Relaxed structures: Mn3Ge

In Mn3Ge, one Ge atom in 6 was replaced by Si, In or Sb. All runs used one cell of 24 atoms, in which the atoms and the lattice relaxed.

Mn3Ge (P63/mmc), spin-polarized, relaxed in HSE06 (doubtful):
{"group": "P6_3/mmc", "cell": {"a": 5.74, "c": 4.595}, "sites": [["Ge", "2d", "1/3", "2/3", 0.75], ["Mn", "6h", 0.1677, 0.3355, 0.25]]}

Si substituting for Ge in Mn3Ge (P63/mmc), 1 in 6, spin-polarized, relaxed in PBEsol:
{"group": "R32", "cell": {"a": 8.782, "c": 12.285}, "sites": [["Ge", "6c", 0, 0, 0.167], ["Ge", "9d", 0, 0.3331, 0], ["Mn", "9d", 0, 0.8273, 0], ["Mn", "9e", 0, 0.5065, 0.5], ["Mn", "18f", 0.0003, 0.8296, 0.3351], ["Mn", "18f", 0.0023, 0.5062, 0.1665], ["Si", "3b", 0, 0, 0.5]]}

Si substituting for Ge in Mn3Ge (P63/mmc), 1 in 6, spin-polarized, relaxed in r2SCAN (doubtful):
{"group": "R32", "cell": {"a": 9.339, "c": 13.055}, "sites": [["Ge", "6c", 0, 0, 0.3332], ["Ge", "9e", 0, 0.333, 0.5], ["Mn", "9d", 0, 0.4976, 0], ["Mn", "9e", 0, 0.8349, 0.5], ["Mn", "18f", 0.0009, 0.8373, 0.8348], ["Mn", "18f", 0.0033, 0.4995, 0.6665], ["Si", "3a", 0, 0, 0]]}

Si substituting for Ge in Mn3Ge (P63/mmc), 1 in 6, spin-polarized, relaxed in HSE06 (doubtful):
{"group": "R32", "cell": {"a": 9.899, "c": 13.729}, "sites": [["Ge", "6c", 0, 0, 0.3331], ["Ge", "9e", 0, 0.3332, 0.5], ["Mn", "9d", 0, 0.4997, 0], ["Mn", "9e", 0, 0.8345, 0.5], ["Mn", "18f", 0.0007, 0.8361, 0.1638], ["Mn", "18f", 0.0027, 0.4998, 0.6658], ["Si", "3a", 0, 0, 0]]}

In substituting for Ge in Mn3Ge (P63/mmc), 1 in 6, spin-polarized, relaxed in PBEsol:
{"group": "R32", "cell": {"a": 8.879, "c": 12.384}, "sites": [["Ge", "6c", 0, 0, 0.3336], ["Ge", "9e", 0, 0.3351, 0.5], ["In", "3a", 0, 0, 0], ["Mn", "9d", 0, 0.5032, 0], ["Mn", "9e", 0, 0.8299, 0.5], ["Mn", "18f", 0.0015, 0.8229, 0.1711], ["Mn", "18f", 0.007, 0.5109, 0.3322]]}

In substituting for Ge in Mn3Ge (P63/mmc), 1 in 6, spin-polarized, relaxed in HSE06 (doubtful):
{"group": "R32", "cell": {"a": 10.022, "c": 13.891}, "sites": [["Ge", "6c", 0, 0, 0.3324], ["Ge", "9e", 0, 0.3337, 0.5], ["In", "3a", 0, 0, 0], ["Mn", "9d", 0, 0.498, 0], ["Mn", "9e", 0, 0.8363, 0.5], ["Mn", "18f", 0.0002, 0.8316, 0.1688], ["Mn", "18f", 0.0035, 0.5015, 0.3327]]}

Sb substituting for Ge in Mn3Ge (P63/mmc), 1 in 6, spin-polarized, relaxed in PBEsol:
{"group": "R32", "cell": {"a": 8.882, "c": 12.408}, "sites": [["Ge", "6c", 0, 0, 0.1664], ["Ge", "9d", 0, 0.3333, 0], ["Mn", "9d", 0, 0.8296, 0], ["Mn", "9e", 0, 0.5046, 0.5], ["Mn", "18f", 0.0007, 0.8235, 0.67], ["Mn", "18f", 0.0056, 0.5087, 0.8326], ["Sb", "3b", 0, 0, 0.5]]}

Sb substituting for Ge in Mn3Ge (P63/mmc), 1 in 6, spin-polarized, relaxed in HSE06 (doubtful):
{"group": "R32", "cell": {"a": 10.013, "c": 13.885}, "sites": [["Ge", "6c", 0, 0, 0.1656], ["Ge", "9d", 0, 0.3341, 0], ["Mn", "9d", 0, 0.834, 0], ["Mn", "9e", 0, 0.4968, 0.5], ["Mn", "18f", 0.0001, 0.8327, 0.6708], ["Mn", "18f", 0.0038, 0.5025, 0.8323], ["Sb", "3b", 0, 0, 0.5]]}
